Relaxed structures: SrCO3

A uniaxial stress strained SrCO3 along [1-100]. Positive strain is tensile. The atoms and the rest of the lattice relaxed, so that the only stress is the imposed one.

SrCO3 (R-3c), relaxed in r2SCAN (VASP):
{"group": "R-3c", "cell": {"a": 5.221, "c": 18.387}, "sites": [["C", "6a", 0, 0, 0.25], ["O", "18e", 0, 0.2476, 0.75], ["Sr", "6b", 0, 0, 0]]}

SrCO3 (R-3c), -3% uniaxial strain along [1-100], relaxed in r2SCAN (VASP):
{"group": "C2/c", "cell": {"a": 8.773, "b": 5.28, "c": 6.953, "beta": 116.68}, "sites": [["C", "4e", 0, 0.2579, 0.75], ["O", "4e", 0, 0.0132, 0.75], ["O", "8f", 0.126, 0.3811, 0.7468], ["Sr", "4d", 0.25, 0.25, 0.5]]}

SrCO3 (R-3c), -3% uniaxial strain along [1-100], relaxed in PBEsol (VASP):
{"group": "C2/c", "cell": {"a": 8.747, "b": 5.262, "c": 6.912, "beta": 116.68}, "sites": [["C", "4e", 0, 0.2574, 0.75], ["O", "4e", 0, 0.0113, 0.75], ["O", "8f", 0.1268, 0.3815, 0.7471], ["Sr", "4d", 0.25, 0.25, 0.5]]}

SrCO3 (R-3c), -1.5% uniaxial strain along [1-100], relaxed in r2SCAN (VASP):
{"group": "C2/c", "cell": {"a": 8.907, "b": 5.252, "c": 6.89, "beta": 116.42}, "sites": [["C", "4e", 0, 0.254, 0.75], ["O", "4e", 0, 0.0079, 0.75], ["O", "8f", 0.1249, 0.3775, 0.7485], ["Sr", "4d", 0.25, 0.25, 0.5]]}

SrCO3 (R-3c), -1.5% uniaxial strain along [1-100], relaxed in PBEsol (VASP):
{"group": "C2/c", "cell": {"a": 8.881, "b": 5.235, "c": 6.85, "beta": 116.46}, "sites": [["C", "4e", 0, 0.2539, 0.75], ["O", "4e", 0, 0.0064, 0.75], ["O", "8f", 0.1257, 0.3781, 0.7486], ["Sr", "4d", 0.25, 0.25, 0.5]]}

SrCO3 (R-3c), +1.5% uniaxial strain along [1-100], relaxed in r2SCAN (VASP):
{"group": "C2/c", "cell": {"a": 9.179, "b": 5.188, "c": 6.772, "beta": 116.01}, "sites": [["C", "4e", 0, 0.2541, 0.75], ["O", "4e", 0, 0.4968, 0.25], ["O", "8f", 0.1226, 0.13, 0.7515], ["Sr", "4d", 0.25, 0.25, 0.5]]}

SrCO3 (R-3c), +1.5% uniaxial strain along [1-100], relaxed in PBEsol (VASP):
{"group": "C2/c", "cell": {"a": 9.152, "b": 5.174, "c": 6.734, "beta": 116.12}, "sites": [["C", "4e", 0, 0.254, 0.75], ["O", "4e", 0, 0.4956, 0.25], ["O", "8f", 0.1233, 0.1292, 0.7514], ["Sr", "4d", 0.25, 0.25, 0.5]]}

SrCO3 (R-3c), +3% uniaxial strain along [1-100], relaxed in r2SCAN (VASP):
{"group": "C2/c", "cell": {"a": 9.316, "b": 5.153, "c": 6.717, "beta": 115.87}, "sites": [["C", "4e", 0, 0.2584, 0.75], ["O", "4e", 0, 0.4908, 0.25], ["O", "8f", 0.1215, 0.1339, 0.7531], ["Sr", "4d", 0.25, 0.25, 0.5]]}

SrCO3 (R-3c), +3% uniaxial strain along [1-100], relaxed in PBEsol (VASP):
{"group": "C2/c", "cell": {"a": 9.288, "b": 5.143, "c": 6.68, "beta": 116.03}, "sites": [["C", "4e", 0, 0.2577, 0.75], ["O", "4e", 0, 0.4903, 0.25], ["O", "8f", 0.1221, 0.1327, 0.7527], ["Sr", "4d", 0.25, 0.25, 0.5]]}

SrCO3 (R-3c), +3% uniaxial strain along [1-100], other dimensions held, relaxed in r2SCAN (VASP):
{"group": "C2/c", "cell": {"a": 9.314, "b": 5.221, "c": 6.87, "beta": 116.87}, "sites": [["C", "4e", 0, 0.2536, 0.75], ["O", "4e", 0, 0.4985, 0.25], ["O", "8f", 0.1205, 0.1303, 0.7494], ["Sr", "4d", 0.25, 0.25, 0.5]]}

SrCO3 (R-3c), +3% uniaxial strain along [1-100], other dimensions held, relaxed in PBEsol (VASP):
{"group": "C2/c", "cell": {"a": 9.287, "b": 5.205, "c": 6.831, "beta": 116.95}, "sites": [["C", "4e", 0, 0.2534, 0.75], ["O", "4e", 0, 0.4972, 0.25], ["O", "8f", 0.1212, 0.1295, 0.7494], ["Sr", "4d", 0.25, 0.25, 0.5]]}
